Tb5NiPb3 (P63/mcm)

The starting structure is Materials Project mp-640444.

Method
VASP relaxed the atoms and the lattice in PBE, with PBE PAW potentials (Ni_pv, Tb_3, Pb_d), a 520 eV cutoff, Gaussian smearing of 0.1 eV and 3×3×4 k-points along the computed cell's own vectors. The spins are collinear and spin–orbit coupling is left out, so no moment has an orbital part. An atom's moment is the part within a sphere round it, so the atoms' moments needn't add up to the cell's.

Computing times, on virtual CPUs of a shared Intel Xeon server
Method | k-points | Work | Runs | Total CPU time
PBE (VASP) | 3×3×4 | 1 cell of 18 atoms, relaxed | 4 | 2.4 h
A total includes any relaxation, mostly from another method's geometry, and further runs for band edges, spin states, other properties or references, whose cells and meshes can differ.

The 4f electrons of Tb are frozen in the core, as in Tb³⁺, so no computed moment includes theirs. By Hund's rules the free ion has 9 μB, from spin and orbit together, and a crystal's field can lower that. The PBE formation energy is against the pure elements, each relaxed by the same method, and has no fitted corrections. In a test on known compounds, such values lay typically 0.05 eV per atom from measured enthalpies, and over 0.18 in one case of ten. It doesn't show whether the crystal is stable against other compounds.

Results
Net spin moment of the 18-atom cell, without the 4f electrons of Tb: PBE gives 0.00 μB
Formation energy: PBE gives −0.532 eV/atom
Volume: PBE gives 27.46 Å³ per atom

In PBE the state given has no atom with a moment of 0.1 μB or more, and no gap or one of under 0.1 eV. Its spins started with sizes of 1.5 μB on Ni. The crystal was first relaxed from a start with parallel spins, and one other pattern of signs was then tried at that geometry. That ended with much the same moments as the first. An order that wasn't tried may lie lower. The relaxation kept the symmetry of the atoms and their starting spins. Any distortions of under 0.02 Å were then averaged out.

Structure
The crystal is hexagonal (P63/mcm). Its 18-atom cell in POSCAR format:
Tb5NiPb3
1.0
9.2157 0 0
-4.6079 7.9811 0
0 0 6.7206
Ni Tb Pb
2 10 6
Direct
0 0 0.5
0 0 0
0.239 0 0.25
0.761 0.761 0.25
0 0.761 0.75
0 0.239 0.25
0.6667 0.3333 0
0.3333 0.6667 0
0.761 0 0.75
0.239 0.239 0.75
0.6667 0.3333 0.5
0.3333 0.6667 0.5
0 0.3992 0.75
0.6008 0.6008 0.75
0.6008 0 0.25
0.3992 0 0.75
0.3992 0.3992 0.25
0 0.6008 0.25

Spin moments in μB, without the 4f electrons of Tb, in the same order of atoms:
PBE: 0.00 0.00 0.00 0.00 0.00 0.00 0.00 0.00 0.00 0.00 0.00 0.00 0.00 0.00 0.00 0.00 0.00 0.00